Relaxed structures: Ag2CuSbS4

In Ag2CuSbS4, one S atom in 16 was replaced by P, Cl or Te. All runs used one cell of 32 atoms, in which the atoms and the lattice relaxed.

Ag2CuSbS4 (I-42m), relaxed in HSE06:
{"group": "I-42m", "cell": {"a": 5.506, "c": 12.025}, "sites": [["Ag", "4d", 0, 0.5, 0.25], ["Cu", "2a", 0, 0, 0], ["S", "8i", 0.2488, 0.2488, 0.1118], ["Sb", "2b", 0, 0, 0.5]]}

P substituting for S in Ag2CuSbS4 (I-42m), 1 in 16, relaxed in r2SCAN:
32
Lattice="5.4533 -5.4533 0.0056 5.416 5.416 0 -5.4288 0.0128 12.0756" pbc="T T T"
Sb 2.717 2.699 0.016
Sb 2.646 -2.646 0.064
Cu 5.432 -0.016 0.052
S 4.118 -4.118 1.295
S 6.778 -1.361 1.382
P 1.184 -1.184 1.41
S 4.142 1.274 1.422
Ag 5.409 -2.793 3.018
Ag 2.666 -0.118 2.975
Ag 8.209 0.007 3.018
Ag 5.534 2.75 2.975
S 4.047 -1.414 4.669
S 1.416 1.395 4.674
S 6.83 1.369 4.669
S 4.021 4 4.674
Cu 2.734 -2.734 6.029
Sb 0.01 -0.01 6.029
Sb 5.459 -0.043 6.055
Cu 2.716 2.7 6.051
S 1.413 -1.413 7.387
S -1.399 1.399 7.376
S 4.043 1.373 7.396
S 1.404 4.012 7.426
Ag -0.021 -2.696 9.059
Ag -2.661 -0.01 9.083
Ag 2.696 0.021 9.059
Ag 0.01 2.661 9.083
S 1.343 -4.106 10.684
S -1.292 -1.326 10.745
S 4.106 -1.343 10.684
S 1.326 1.292 10.745
Cu 5.445 -0.028 12.021

P substituting for S in Ag2CuSbS4 (I-42m), 1 in 16, relaxed in PBEsol:
32
Lattice="5.4291 -5.4291 0.0052 5.395 5.395 0 -5.4065 0.0115 11.7933" pbc="T T T"
Cu 5.416 -0.021 0.034
Sb 2.71 2.685 0.018
Sb 2.632 -2.632 0.064
S 4.118 -4.118 1.305
S 6.721 -1.326 1.375
P 1.166 -1.166 1.418
S 4.16 1.235 1.416
Ag 5.398 -2.76 2.946
Ag 2.664 -0.074 2.917
Ag 8.155 -0.003 2.946
Ag 5.469 2.731 2.917
S 4.002 -1.429 4.521
S 1.432 1.424 4.528
S 6.824 1.393 4.521
S 3.971 3.963 4.528
Cu 2.727 -2.727 5.886
Sb 0.009 -0.009 5.888
Sb 5.443 -0.048 5.915
Cu 2.705 2.69 5.915
S 1.434 -1.434 7.246
S -1.418 1.418 7.245
S 4.005 1.39 7.252
S 1.43 3.965 7.298
Ag -0.005 -2.697 8.84
Ag 2.697 0.005 8.84
Ag -2.659 -0.004 8.878
Ag 0.004 2.659 8.878
S 1.307 -4.118 10.401
S 4.118 -1.307 10.401
S -1.263 -1.309 10.455
S 1.309 1.263 10.455
Cu 5.407 -0.012 11.739

P substituting for S in Ag2CuSbS4 (I-42m), 1 in 16, relaxed in HSE06:
32
Lattice="5.5156 -5.5156 0.0052 5.4495 5.4495 0 -5.477 0.0275 12.0702" pbc="T T T"
Cu 5.481 -0.031 0.024
Sb 2.723 2.727 0.013
Sb 2.696 -2.696 0.06
S 4.141 -4.141 1.293
S 6.87 -1.421 1.374
P 1.235 -1.235 1.396
S 4.128 1.321 1.401
Ag 5.461 -2.827 3.024
Ag 2.695 -0.114 2.974
Ag 8.277 -0.012 3.024
Ag 5.563 2.754 2.974
S 4.119 -1.403 4.677
S 6.852 1.33 4.677
S 1.388 1.367 4.679
S 4.083 4.061 4.679
Cu 2.763 -2.763 6.026
Sb 0.009 -0.009 6.033
Cu 2.734 2.716 6.046
Sb 5.498 -0.049 6.055
S 1.393 -1.393 7.374
S 4.107 1.343 7.387
S -1.381 1.381 7.364
S 1.364 4.085 7.398
Ag -0.004 -2.72 9.064
Ag -2.692 -0.007 9.075
Ag 2.72 0.004 9.064
Ag 0.007 2.692 9.075
S 1.402 -4.118 10.698
S -1.337 -1.361 10.741
S 4.118 -1.402 10.698
S 1.361 1.337 10.741
Cu -0.005 5.454 12.029

Cl substituting for S in Ag2CuSbS4 (I-42m), 1 in 16, relaxed in r2SCAN:
32
Lattice="5.4844 -5.4844 -0.0878 5.3872 5.3872 0 -5.5276 0.1404 12.2011" pbc="T T T"
Sb 2.766 2.622 0.008
S 4.011 -4.011 1.117
S 4.239 1.148 1.233
S 6.853 -1.466 1.299
Cl 0.779 -0.779 1.99
Ag 5.318 -2.826 2.884
Ag 8.214 0.069 2.884
Ag 2.891 0.346 3.19
Ag 5.041 2.496 3.19
S 4.035 -1.41 4.607
S 6.798 1.352 4.607
S 1.3 1.547 4.77
S 3.84 4.087 4.77
Cu 2.69 -2.69 5.955
Sb 5.406 -0.019 6.02
Sb -0.045 0.045 6.078
Cu 2.592 2.795 6.192
S 1.404 -1.404 7.362
S 3.995 1.392 7.387
S -1.469 1.469 7.407
S 1.277 4.111 7.554
Ag 0.069 -2.78 9.064
Ag 2.78 -0.069 9.064
Ag -2.646 0.081 9.177
Ag -0.081 2.646 9.177
S -1.242 -1.35 10.653
S 1.35 1.242 10.653
S 1.335 -4.16 10.763
S 4.16 -1.335 10.763
Sb 2.403 2.985 12.04
Cu 0.059 -0.059 12.054
Cu 5.241 0.146 12.099

Cl substituting for S in Ag2CuSbS4 (I-42m), 1 in 16, relaxed in PBEsol:
32
Lattice="5.4611 -5.4611 -0.0886 5.3672 5.3672 0 -5.509 0.1417 11.8938" pbc="T T T"
Sb 2.744 2.623 0.004
S 4.027 -4.027 1.11
S 4.229 1.138 1.242
S 6.775 -1.407 1.298
Cl 0.808 -0.808 1.934
Ag 5.319 -2.793 2.79
Ag 8.16 0.048 2.79
Ag 2.882 0.334 3.142
Ag 5.033 2.486 3.142
S 4.005 -1.444 4.446
S 6.811 1.362 4.446
S 1.312 1.573 4.604
S 3.795 4.056 4.604
Cu 2.693 -2.693 5.801
Sb -0.03 0.03 5.923
Sb 5.364 0.003 5.86
Cu 2.572 2.795 6.036
S 1.445 -1.445 7.217
S 3.932 1.436 7.249
S -1.472 1.472 7.256
S 1.284 4.083 7.392
Ag 0.059 -2.747 8.838
Ag 2.747 -0.059 8.838
Ag -2.655 0.071 8.94
Ag -0.071 2.655 8.94
S 1.306 -4.163 10.439
S -1.234 -1.32 10.375
S 4.163 -1.306 10.439
S 1.32 1.234 10.375
Cu 0.031 -0.031 11.765
Cu 5.233 0.134 11.773
Sb 2.383 2.984 11.768

Cl substituting for S in Ag2CuSbS4 (I-42m), 1 in 16, relaxed in HSE06:
32
Lattice="5.5373 -5.5373 -0.0758 5.4526 5.4526 0 -5.5744 0.1219 12.1792" pbc="T T T"
Sb 2.781 2.671 0.008
S 4.074 -4.074 1.148
S 4.222 1.231 1.243
S 6.95 -1.497 1.283
Cl 0.868 -0.868 1.916
Ag 5.393 -2.842 2.906
Ag 8.294 0.059 2.906
Ag 2.9 0.315 3.195
Ag 5.137 2.553 3.195
S 4.112 -1.386 4.631
S 6.839 1.34 4.631
S 1.287 1.517 4.775
S 3.936 4.165 4.775
Cu 2.716 -2.716 5.965
Sb 5.481 -0.028 6.024
Sb -0.057 0.057 6.072
Cu 2.646 2.806 6.169
S 1.365 -1.365 7.343
S 4.094 1.358 7.37
S -1.451 1.451 7.404
S 1.283 4.17 7.521
Ag 0.07 -2.794 9.045
Ag 2.794 -0.07 9.045
Ag -2.684 0.06 9.164
Ag -0.06 2.684 9.164
S -1.284 -1.392 10.646
S 1.392 1.284 10.646
S 1.376 -4.154 10.755
S 4.154 -1.376 10.755
Cu 0.036 -0.036 12.01
Sb 2.521 2.932 12.025
Cu 5.34 0.112 12.098

Te substituting for S in Ag2CuSbS4 (I-42m), 1 in 16, relaxed in r2SCAN:
32
Lattice="5.5259 -5.5259 -0.0035 5.4666 5.4666 0 -5.4999 0.0333 12.0966" pbc="T T T"
S 4.185 1.282 1.233
S 4.18 -4.18 1.289
S 6.856 -1.39 1.349
Te 1.245 -1.245 1.621
Ag 5.467 -2.79 2.99
Ag 8.256 -0.001 2.99
Ag 2.993 0.251 3.208
Ag 5.216 2.473 3.208
S 4.13 -1.435 4.709
S 6.902 1.336 4.709
S 1.367 1.487 4.719
S 3.979 4.1 4.719
Cu 2.769 -2.769 6.023
Sb -0.009 0.009 6.043
Sb 5.533 -0.066 6.106
Cu 2.715 2.752 6.105
S 1.422 -1.422 7.351
S -1.424 1.424 7.388
S 4.084 1.382 7.386
S 1.401 4.066 7.489
Ag 0.03 -2.744 9.016
Ag 2.744 -0.03 9.016
Ag -2.686 0.023 9.1
Ag -0.023 2.686 9.1
S 1.358 -4.151 10.663
S -1.286 -1.36 10.69
S 4.151 -1.358 10.663
S 1.36 1.286 10.69
Cu 5.412 0.055 11.948
Cu 0.053 -0.053 12.048
Sb 2.755 -2.755 12.057
Sb 2.74 2.726 12.052

Te substituting for S in Ag2CuSbS4 (I-42m), 1 in 16, relaxed in PBEsol:
32
Lattice="5.5192 -5.5192 -0.0031 5.4317 5.4317 0 -5.4789 0.0471 11.7972" pbc="T T T"
S 4.19 -4.19 1.294
S 4.215 1.217 1.258
S 6.789 -1.358 1.353
Te 1.22 -1.22 1.607
Ag 5.467 -2.79 2.92
Ag 8.222 -0.035 2.92
Ag 2.975 0.238 3.142
Ag 5.194 2.457 3.142
S 4.095 -1.47 4.551
S 6.901 1.337 4.551
S 1.387 1.51 4.56
S 3.921 4.044 4.56
Cu 2.768 -2.768 5.869
Sb -0.001 0.001 5.9
Sb 5.506 -0.075 5.962
Cu 2.697 2.735 5.962
S 1.461 -1.461 7.204
S -1.449 1.449 7.234
S 4.026 1.405 7.242
S 1.416 4.016 7.336
Ag 0.045 -2.739 8.796
Ag 2.739 -0.045 8.796
Ag -2.688 0.033 8.871
Ag -0.033 2.688 8.871
S 1.341 -4.167 10.363
S -1.247 -1.316 10.377
S 4.167 -1.341 10.363
S 1.316 1.247 10.377
Cu 0.048 -0.048 11.75
Cu 5.385 0.047 11.654
Sb 2.729 2.703 11.733
Sb 2.746 -2.746 11.778

Te substituting for S in Ag2CuSbS4 (I-42m), 1 in 16, relaxed in HSE06:
32
Lattice="5.5815 -5.5815 -0.0029 5.52 5.52 0 -5.5539 0.0339 12.0752" pbc="T T T"
S 4.174 1.346 1.248
S 4.196 -4.196 1.295
S 6.957 -1.437 1.323
Te 1.276 -1.276 1.564
Ag 5.543 -2.813 2.984
Ag 8.333 -0.023 2.984
Ag 2.976 0.185 3.2
Ag 5.335 2.544 3.2
S 4.212 -1.424 4.711
S 6.944 1.308 4.711
S 1.348 1.452 4.721
S 4.068 4.172 4.721
Cu 2.803 -2.803 6.018
Sb -0.011 0.011 6.038
Sb 5.589 -0.069 6.09
Cu 2.75 2.77 6.084
S 1.397 -1.397 7.327
S -1.398 1.398 7.38
S 4.17 1.35 7.365
S 1.38 4.14 7.456
Ag 0.026 -2.765 9.001
Ag 2.765 -0.026 9.001
Ag -2.729 0.015 9.089
Ag -0.015 2.729 9.089
S 1.41 -4.146 10.655
S -1.338 -1.408 10.682
S 4.146 -1.41 10.655
S 1.408 1.338 10.682
Cu 5.446 0.074 11.928
Sb 2.785 -2.785 12.042
Cu 0.034 -0.034 12.023
Sb 2.775 2.745 12.036
